Relaxed structures: Cs2SiAs2

One point defect at a time was put into Cs2SiAs2: As-on-Si antisite; Cs vacancy; Li interstitial. The perfect cell has 30 atoms. Its lattice was held, and the atoms relaxed.

Cs2SiAs2 (Ibam), relaxed in PBEsol (GPAW):
{"group": "Ibam", "cell": {"a": 7.542, "b": 14.415, "c": 6.415}, "sites": [["As", "8j", 0.1558, 0.0928, 0], ["Cs", "8j", 0.1681, 0.3553, 0], ["Si", "4a", 0, 0, 0.25]]}

A neutral As-on-Si antisite in Cs2SiAs2 (Ibam), 30-atom cell, spin-polarized, relaxed in PBEsol (GPAW):
{"group": "C2", "cell": {"a": 9.901, "b": 14.415, "c": 14.882, "beta": 99.94}, "sites": [["As", "2a", 0, 0.4182, 0], ["As", "4c", 0.0154, 0.3205, 0.1426], ["As", "4c", 0.0228, 0.0083, 0.6348], ["As", "4c", 0.1424, 0.8242, 0.1982], ["As", "4c", 0.1476, 0.509, 0.6955], ["As", "4c", 0.1862, 0.8224, 0.4686], ["As", "4c", 0.1949, 0.5158, 0.9623], ["Cs", "4c", 0.0205, 0.0617, 0.1417], ["Cs", "4c", 0.0318, 0.2708, 0.6351], ["Cs", "4c", 0.1352, 0.5621, 0.195], ["Cs", "4c", 0.1413, 0.771, 0.694], ["Cs", "4c", 0.1952, 0.56, 0.4724], ["Cs", "4c", 0.1958, 0.7742, 0.9728], ["Si", "2b", 0, 0.9154, 0.5], ["Si", "4c", 0.1645, 0.916, 0.334], ["Si", "4c", 0.1702, 0.4173, 0.8306]]}

A neutral Cs vacancy in Cs2SiAs2 (Ibam), 30-atom cell, relaxed in PBEsol (GPAW):
29
Lattice="-3.7708 7.2075 -3.2075 -3.7708 -7.2075 -3.2075 -7.5416 0 12.8298" pbc="T T T"
As -4.934 -1.307 -3.235
Cs -6.289 2.132 -3.177
Cs -5.129 -5.026 -3.106
Si -3.776 -0.05 -1.584
Cs -8.843 2.08 -0.086
As -6.373 -5.975 -0.015
As -10.244 -1.347 0.012
As -2.511 -1.321 0.004
As -5.005 1.215 0.011
Cs -4.848 5.117 0.251
Si -3.797 -0.11 1.601
Si -11.368 0.018 1.597
Cs -8.627 -2.045 2.96
As -4.973 -1.395 3.213
As -10.131 1.33 3.178
Cs -6.233 2.102 3.162
Si -11.298 0.02 4.804
Si -3.831 -0.035 4.798
Cs -10.062 -5.069 6.433
Cs -6.334 -2.109 6.4
As -10.093 -1.284 6.396
As -5.012 1.332 6.397
As -12.474 1.353 6.419
Cs -8.79 2.14 6.403
As -8.753 5.913 6.434
Si -11.283 0.027 8.022
Cs -8.8 -2.086 9.625
Cs -10.049 5.143 9.642
As -10.113 1.323 9.664

A neutral Li interstitial in Cs2SiAs2 (Ibam), 30-atom cell, relaxed in PBEsol (GPAW):
{"group": "C2", "cell": {"a": 9.901, "b": 14.415, "c": 14.882, "beta": 99.94}, "sites": [["As", "4c", 0.0136, 0.3303, 0.1396], ["As", "4c", 0.032, 0.0104, 0.6342], ["As", "4c", 0.1158, 0.8314, 0.1807], ["As", "4c", 0.1605, 0.5084, 0.7057], ["As", "4c", 0.181, 0.8227, 0.4604], ["As", "4c", 0.2244, 0.4944, 0.9867], ["Cs", "4c", 0.0169, 0.082, 0.1569], ["Cs", "4c", 0.0405, 0.2757, 0.6408], ["Cs", "4c", 0.12, 0.5647, 0.191], ["Cs", "4c", 0.1499, 0.7754, 0.694], ["Cs", "4c", 0.1949, 0.5597, 0.4776], ["Cs", "4c", 0.225, 0.7446, 0.9703], ["Li", "2a", 0, 0.9137, 0], ["Si", "2a", 0, 0.4172, 0], ["Si", "2b", 0, 0.9159, 0.5], ["Si", "4c", 0.1502, 0.9177, 0.325], ["Si", "4c", 0.1862, 0.4173, 0.8432]]}
